Computed properties of LaCr2P2 (I4/mmm)

The starting structure is a calculated one from the Alexandria database (agm002177693).

Method
PBEsol: plane-wave DFT (our DFT code), gave the structure
HSE06: hybrid DFT (our DFT code), at the PBEsol geometry
r2SCAN+SOC: meta-GGA DFT (VASP), at the PBEsol geometry
PET-OMat-S: machine-learned potential, relaxed for itself

Computing times, on virtual CPUs of a shared AMD EPYC server
Method | k-points | One run
PBEsol (our DFT code) | 10×10×10 | 35 s on 1 CPU
r2SCAN+SOC (VASP) | 10×10×10 | not given
r2SCAN (our DFT code) | 10×10×10 | 38 s on 1 CPU
rMS-RPBEl (VASP) | 10×10×10 | not given
HSE03 (our DFT code) | 10×10×10 | 40 s on 12 CPUs
HSE06 (our DFT code) | 10×10×10 | 42 s on 12 CPUs
PET-OMat-S | n/a | under 1 s on 1 CPU
PBEsol+DMFT (w2dynamics) | 10×10×10 | not given
One run is the wall time to compute the 5-atom cell from scratch, at fixed geometry with those k-points, plus any analysis of its bands, orbitals and charges, which differs between methods. DMFT's k-points and times are for primitive cells, which can have fewer atoms, and one run covers its bands and all the iterations of its loop.

The formation energy's elemental references include orthorhombic P. HSE06 tends to make a metal's bands too wide and its moments too large, so a GGA is often nearer to measurement. The density of states is a broadened average over interpolated bands, and can be 20% or more from the value at the Fermi level itself. Bulk LaCr2P2 was computed with parallel spins. At its relaxed geometry under PBEsol, the lower of two antiparallel starts ends within 15 meV per magnetic atom, so the true order is left open.

Structure
The crystal is tetragonal (I4/mmm). Its primitive cell in extended XYZ format, in Å:
5
Lattice="-3.7506 0 0 0 3.7506 0 1.8753 -1.8753 -5.8167" pbc="T T T"
P -1.875 1.875 -1.603
P 0 0 -4.214
Cr -1.875 0 -2.908
Cr 0 1.875 -2.908
La 0 0 0

Properties
Property | Method and value
Formation energy (eV/atom) | PBEsol gives −0.854, PET-OMat-S gives −0.835
Spin moment per atom (μB) | PBEsol gives 0.30, HSE06 gives 1.03, r2SCAN+SOC gives 0.65
Volume per atom (Å³) | PBEsol gives 16.37, PET-OMat-S gives 17.40
Bulk modulus (GPa) | PBEsol gives 123, PET-OMat-S gives 81
Density of states at E_F (states/eV per atom) | PBEsol gives 0.86, HSE06 gives 0.38, r2SCAN+SOC gives 0.88
Shear modulus (GPa) | PBEsol gives 47, PET-OMat-S gives 54

It has no band gap in PBEsol, and the states at the Fermi level are mainly Cr d. It has none in HSE03 or HSE06 either. Dynamical mean-field theory (PBEsol+DMFT in w2dynamics; U = 4.5 eV and J = 0.7 eV on Cr d; a static U of 2 eV on P p; no 4f states) describes the paramagnet at 600 K. Such results depend on U and J, and some true Mott insulators stay metals. The paramagnet is a metal whose quasiparticles are damped, so its mass enhancement is rough. It has a mass enhancement of 2.1 and unscreened d moments of up to 1.0 μB.

Stability
At 0 K, PBEsol finds no imaginary vibration at the zone centre.